Relaxed structures: TiV2N

In TiV2N, a fraction x of the Ti atoms was replaced by Zr. Every composition used one cell of 16 atoms with 4 of these sites, and the atoms and the lattice relaxed.

TiV2N (P4/nmm), relaxed in PBEsol (VASP):
{"group": "P4/nmm", "origin": 2, "cell": {"a": 2.997, "c": 10.149}, "sites": [["N", "2c", 0.25, 0.25, 0.1032], ["Ti", "2c", 0.25, 0.25, 0.902], ["V", "2c", 0.25, 0.25, 0.2935], ["V", "2c", 0.25, 0.25, 0.573]]}

TiV2N (P4/nmm), relaxed in SG4 (VASP):
{"group": "P4/nmm", "origin": 2, "cell": {"a": 2.998, "c": 10.165}, "sites": [["N", "2c", 0.25, 0.25, 0.103], ["Ti", "2c", 0.25, 0.25, 0.9022], ["V", "2c", 0.25, 0.25, 0.2928], ["V", "2c", 0.25, 0.25, 0.573]]}

ZrTi3V8N4 (I4mm), relaxed in PBEsol (VASP):
{"group": "I4mm", "cell": {"a": 4.317, "c": 20.242}, "sites": [["N", "2a", 0, 0, 0.1976], ["N", "2a", 0, 0, 0.6952], ["N", "4b", 0, 0.5, 0.3019], ["Ti", "2a", 0, 0, 0.2988], ["Ti", "4b", 0, 0.5, 0.1991], ["V", "2a", 0, 0, 0.1025], ["V", "2a", 0, 0, 0.464], ["V", "2a", 0, 0, 0.6014], ["V", "2a", 0, 0, 0.9634], ["V", "4b", 0, 0.5, 0.0372], ["V", "4b", 0, 0.5, 0.3992], ["Zr", "2a", 0, 0, 0.8023]]}

ZrTi3V8N4 (I4mm), relaxed in SG4 (VASP):
{"group": "I4mm", "cell": {"a": 4.318, "c": 20.279}, "sites": [["N", "2a", 0, 0, 0.1977], ["N", "2a", 0, 0, 0.6953], ["N", "4b", 0, 0.5, 0.3018], ["Ti", "2a", 0, 0, 0.2987], ["Ti", "4b", 0, 0.5, 0.1992], ["V", "2a", 0, 0, 0.1028], ["V", "2a", 0, 0, 0.4641], ["V", "2a", 0, 0, 0.6018], ["V", "2a", 0, 0, 0.9634], ["V", "4b", 0, 0.5, 0.0371], ["V", "4b", 0, 0.5, 0.3989], ["Zr", "2a", 0, 0, 0.8021]]}

ZrTiV4N2 (Imma), relaxed in PBEsol (VASP):
{"group": "Imma", "cell": {"a": 4.383, "b": 4.385, "c": 20.208}, "sites": [["N", "4e", 0, 0.25, 0.0527], ["N", "4e", 0, 0.25, 0.5551], ["Ti", "4e", 0, 0.25, 0.9493], ["V", "4e", 0, 0.25, 0.15], ["V", "4e", 0, 0.25, 0.2871], ["V", "4e", 0, 0.25, 0.651], ["V", "4e", 0, 0.25, 0.7867], ["Zr", "4e", 0, 0.25, 0.4459]]}

ZrTiV4N2 (Imma), relaxed in SG4 (VASP):
{"group": "Imma", "cell": {"a": 4.383, "b": 4.385, "c": 20.249}, "sites": [["N", "4e", 0, 0.25, 0.0549], ["N", "4e", 0, 0.25, 0.5526], ["Ti", "4e", 0, 0.25, 0.4494], ["V", "4e", 0, 0.25, 0.1506], ["V", "4e", 0, 0.25, 0.2866], ["V", "4e", 0, 0.25, 0.6496], ["V", "4e", 0, 0.25, 0.7871], ["Zr", "4e", 0, 0.25, 0.9462]]}

Zr3TiV8N4 (I4mm), relaxed in PBEsol (VASP):
{"group": "I4mm", "cell": {"a": 4.444, "c": 20.19}, "sites": [["N", "2a", 0, 0, 0.3028], ["N", "2a", 0, 0, 0.8052], ["N", "4b", 0, 0.5, 0.1942], ["Ti", "2a", 0, 0, 0.1975], ["V", "2a", 0, 0, 0.0373], ["V", "2a", 0, 0, 0.4023], ["V", "2a", 0, 0, 0.5376], ["V", "2a", 0, 0, 0.9032], ["V", "4b", 0, 0.5, 0.0983], ["V", "4b", 0, 0.5, 0.4633], ["Zr", "2a", 0, 0, 0.6942], ["Zr", "4b", 0, 0.5, 0.3041]]}

Zr3TiV8N4 (I4mm), relaxed in SG4 (VASP):
{"group": "I4mm", "cell": {"a": 4.444, "c": 20.227}, "sites": [["N", "2a", 0, 0, 0.3027], ["N", "2a", 0, 0, 0.805], ["N", "4b", 0, 0.5, 0.1944], ["Ti", "2a", 0, 0, 0.1976], ["V", "2a", 0, 0, 0.0372], ["V", "2a", 0, 0, 0.4019], ["V", "2a", 0, 0, 0.5376], ["V", "2a", 0, 0, 0.9028], ["V", "4b", 0, 0.5, 0.0987], ["V", "4b", 0, 0.5, 0.4634], ["Zr", "2a", 0, 0, 0.6944], ["Zr", "4b", 0, 0.5, 0.3039]]}

ZrV2N (P4/nmm), relaxed in SG4 (VASP):
{"group": "P4/nmm", "origin": 2, "cell": {"a": 3.178, "c": 10.123}, "sites": [["N", "2c", 0.25, 0.25, 0.8886], ["V", "2c", 0.25, 0.25, 0.426], ["V", "2c", 0.25, 0.25, 0.6933], ["Zr", "2c", 0.25, 0.25, 0.111]]}
